Computed properties of La3Zn2 (I4/mmm)

The starting structure is a calculated one from the Alexandria database (agm003286741).

r2SCAN: meta-GGA DFT (our DFT code), gave the structure
HSE06: hybrid DFT (our DFT code), at the r2SCAN geometry
PBEsol: plane-wave DFT (our DFT code), relaxed for itself
PET-MAD-S 1.6: machine-learned potential, relaxed for itself

Computing times, on virtual CPUs of a shared AMD EPYC server
Method | k-points | One run
r2SCAN (our DFT code) | 10×10×10 | 58 s on 1 CPU
r2SCAN (VASP) | 10×10×10 | not given
PBEsol (our DFT code) | 10×10×10 | 37 s on 1 CPU
r2SCAN+SOC (our DFT code) | 10×10×10 | 79 s on 2 CPUs
HSE06 (our DFT code) | 10×10×10 | 53 s on 16 CPUs
PET-MAD-S 1.6 | n/a | under 1 s on 1 CPU
One run is the wall time to compute the 5-atom cell from scratch, at fixed geometry with those k-points, plus any analysis of its bands, orbitals and charges, which differs between methods.

HSE06 tends to make a metal's bands too wide and its moments too large, so a GGA is often nearer to measurement. The density of states is a broadened average over interpolated bands, and can be 20% or more from the value at the Fermi level itself.

The crystal is tetragonal (I4/mmm). Its primitive cell in POSCAR format:
La3Zn2
1.0
0 -3.8201 0
-3.8201 0 0
1.9101 -1.9101 -9.8127
Zn La
2 3
Direct
0.4065 0.5935 0.187
0.5935 0.4065 0.813
0 0 0
0.1805 0.8195 0.639
0.8195 0.1805 0.361

Property | Method and value
Formation energy (eV/atom) | r2SCAN gives −0.266, PBEsol gives −0.220, PET-MAD-S 1.6 gives −0.245
Volume per atom (Å³) | r2SCAN gives 28.64, PBEsol gives 26.76, PET-MAD-S 1.6 gives 28.62
Bulk modulus (GPa) | PBEsol gives 37, PET-MAD-S 1.6 gives 34
Density of states at E_F (states/eV per atom) | r2SCAN gives 0.98, HSE06 gives 0.67, PBEsol gives 1.03
Shear modulus (GPa) | PBEsol gives 23, PET-MAD-S 1.6 gives 13
Debye temperature from elasticity (K) | PBEsol gives 201, PET-MAD-S 1.6 gives 155
Highest phonon at Γ (cm⁻¹) | PBEsol gives 125, PET-MAD-S 1.6 gives 112

It has no band gap in r2SCAN, and the states at the Fermi level are mainly La d. It has none in HSE06 either.

At 0 K, PBEsol finds no imaginary vibration at the zone centre, though PET-MAD-S 1.6 finds a vibration that is very soft or unstable.